Relaxed structures: Ca3ZnF8

Biaxial strain was applied to Ca3ZnF8 in the (100) plane. Positive strain is tensile. Indices refer to the conventional cell of the ordered crystal (Cmmm). On the tetragonal axes of the simpler crystal in which Ca and Zn aren't told apart, (100) is of the type {110}. The atoms and the rest of the lattice relaxed, so that the only stress is the imposed one.

Ca3ZnF8 (Cmmm), -1.2% biaxial strain in the (100) plane, relaxed in PBEsol (GPAW):
{"group": "Cmmm", "cell": {"a": 7.072, "b": 7.157, "c": 6.798}, "sites": [["Ca", "2b", 0, 0.5, 0], ["Ca", "4k", 0, 0, 0.2589], ["F", "4i", 0, 0.1915, 0], ["F", "4j", 0, 0.2142, 0.5], ["F", "8o", 0.1868, 0.5, 0.2691], ["Zn", "2c", 0, 0.5, 0.5]]}

Ca3ZnF8 (Cmmm), -2.4% biaxial strain in the (100) plane, relaxed in PBEsol (GPAW):
{"group": "Cmmm", "cell": {"a": 6.986, "b": 7.204, "c": 6.716}, "sites": [["Ca", "2b", 0, 0.5, 0], ["Ca", "4k", 0, 0, 0.259], ["F", "4i", 0, 0.1926, 0], ["F", "4j", 0, 0.2148, 0.5], ["F", "8o", 0.1873, 0.5, 0.2693], ["Zn", "2c", 0, 0.5, 0.5]]}

Ca3ZnF8 (Cmmm), -3.6% biaxial strain in the (100) plane, relaxed in PBEsol (GPAW):
{"group": "Cmmm", "cell": {"a": 6.901, "b": 7.252, "c": 6.633}, "sites": [["Ca", "2b", 0, 0.5, 0], ["Ca", "4k", 0, 0, 0.259], ["F", "4i", 0, 0.1939, 0], ["F", "4j", 0, 0.2154, 0.5], ["F", "8o", 0.1876, 0.5, 0.2696], ["Zn", "2c", 0, 0.5, 0.5]]}

Ca3ZnF8 (Cmmm), -3.6% biaxial strain in the (100) plane, other dimensions held, relaxed in PBEsol (GPAW):
{"group": "Cmmm", "cell": {"a": 6.901, "b": 7.111, "c": 6.633}, "sites": [["Ca", "2b", 0, 0.5, 0], ["Ca", "4k", 0, 0, 0.259], ["F", "4i", 0, 0.1932, 0], ["F", "4j", 0, 0.2156, 0.5], ["F", "8o", 0.188, 0.5, 0.269], ["Zn", "2c", 0, 0.5, 0.5]]}
